PdPtCl4 (Pc)

This crystal was built from PdPtI4 (Pc; itself made from PdI2 by substitution) by replacing I by Cl.

How was it computed?
Structure relaxed by PBEsol in a DFT program.

Computing times, on virtual CPUs of a shared Intel Xeon (Granite Rapids) server
Method | k-points | One run
PBEsol | 4×3×4 | 1.8 min on 1 CPU
One run is the wall time to compute the 12-atom cell from scratch, at fixed geometry with those k-points, plus any analysis of its bands, orbitals and charges, which differs between methods.

Spin-orbit coupling is left out of the properties listed below, though the crystal holds Pt.

Where are the atoms?
data_PdPtCl4
_symmetry_space_group_name_H-M 'Pc'
_symmetry_Int_Tables_number 7
_cell_length_a 5.693
_cell_length_b 8.314
_cell_length_c 6.222
_cell_angle_alpha 90
_cell_angle_beta 100.19
_cell_angle_gamma 90
loop_
_atom_site_label
_atom_site_fract_x
_atom_site_fract_y
_atom_site_fract_z
Pd1 0.2296 0.1207 0.9906
Cl1 0.9937 0.197 0.2375
Cl2 0.0084 0.693 0.2644
Cl3 0.4481 0.057 0.7271
Cl4 0.5504 0.4443 0.2711
Pt1 0.7699 0.3804 0.0094

Pd has 4 Cl at 2.29 to 2.31 Å; Pt has 4 Cl at 2.28 to 2.31 Å.

What is known of its stability?
At 0 K, PBEsol finds no imaginary vibration at the zone centre.

What does the calculation predict?
Band gap (eV): PBEsol gives 1.20
Formation energy (eV/atom): PBEsol gives −0.481
Volume per atom (Å³): PBEsol gives 24.15
Bulk modulus (GPa): PBEsol gives 9
Shear modulus (GPa): PBEsol gives 4
Debye temperature from elasticity (K): PBEsol gives 108
Highest TO phonon at Γ (cm⁻¹): PBEsol gives 361

In PBEsol the valence edge is mainly Cl p and Pt d; the conduction edge is mainly Cl p and Pd d. The machine-learned potential MACE-MPA-0 has no result, as it relaxes the crystal to another structure.